YSe2VO8 (Aem2)

The starting structure is Materials Project mp-1190417.

Method
VASP relaxed the atoms and the lattice in PBE+U, with PBE PAW potentials (O, V_pv, Se, Y_sv), a 520 eV cutoff, Gaussian smearing of 0.05 eV, U = 3.25 eV on V d and 2×4×4 k-points along the computed cell's own vectors. r2SCAN was run once at that geometry, with no U, from the same starting spins. The spins are collinear and spin–orbit coupling is left out, so no moment has an orbital part. An atom's moment is the part within a sphere round it, so the atoms' moments needn't add up to the cell's.

Computing times, on virtual CPUs of a shared server
Method | k-points | Work | Runs | Total CPU time
PBE+U (VASP) | 2×4×4 | 1 cell of 24 atoms, relaxed | 3 | 72 min
r2SCAN (VASP) | 2×4×4 | 1 cell of 24 atoms, fixed geometry | 1 | 56 min
A total includes any relaxation, mostly from another method's geometry, and further runs for band edges, spin states, other properties or references, whose cells and meshes can differ.

A machine-learned potential finds that the relaxed structure, once disturbed, distorts and gains about 9 meV per atom or more. The PBE+U formation energy is against the pure elements, each relaxed by the same method but with no U on V. It includes the fitted corrections of Wang et al. (2021) that the Materials Project uses: −0.687 eV for each O and −1.700 eV for each V. In a test on known compounds, such values lay typically 0.05 eV per atom from measured enthalpies, and over 0.18 in one case of ten. It doesn't show whether the crystal is stable against other compounds.

Structure
The crystal is orthorhombic, Aem2 (No. 39), with a = 10.836 Å, b = 7.342 Å, c = 8.177 Å. These and the sites are of the conventional cell, and the computed one has 24 atoms.

Element | Site | Position | Spin moment in PBE+U (μB) | Spin moment in r2SCAN (μB)
O | 8d | 0.1756, 0.0608, 0.3093 | 0.00 | 0.00
O | 4a | 0, 0, 0.0486 | 0.00 | 0.00
O | 4c | 0.0332, 1/4, 0.8097 | 0.00 | 0.00
O | 4c | 0.3771, 1/4, 0.2832 | 0.00 | 0.00
O | 4c | 0.6335, 1/4, 0.3596 | 0.00 | 0.00
O | 8d | 0.6091, 0.0683, 0.0942 | 0.00 | 0.00
V | 4a | 0, 0, 0.3480 | 0.00 | 0.00
Se | 4c | 0.2295, 1/4, 0.2000 | 0.00 | 0.00
Se | 4c | 0.6979, 1/4, 0.1611 | 0.00 | 0.00
Y | 4b | 1/2, 0, 0.3503 | 0.00 | 0.00

Results
Net spin moment of the 24-atom cell: PBE+U gives 0.00 μB, r2SCAN gives 0.01 μB
Formation energy: PBE+U gives −2.171 eV/atom
Volume: PBE+U gives 13.55 Å³ per atom

In PBE+U the state given has no atom with a moment of 0.1 μB or more, and a gap at the computed k-points. Its spins started with sizes of 3 μB on V. The crystal was first relaxed from a start with parallel spins, and one other pattern of signs was then tried at that geometry. That ended with much the same moments as the first. An order that wasn't tried may lie lower. The relaxation kept the symmetry of the atoms and their starting spins. Any distortions of under 0.02 Å were then averaged out.

Experiment
The measured lattice constant a is 10.4036 Å at 298 K (Kim et al., 2014), while PBE+U gives 10.836 Å. The measured lattice constant b is 7.5904 Å at 298 K (Kim et al., 2014), while PBE+U gives 7.342 Å. The measured lattice constant c is 7.8341 Å at 298 K (Kim et al., 2014), while PBE+U gives 8.177 Å.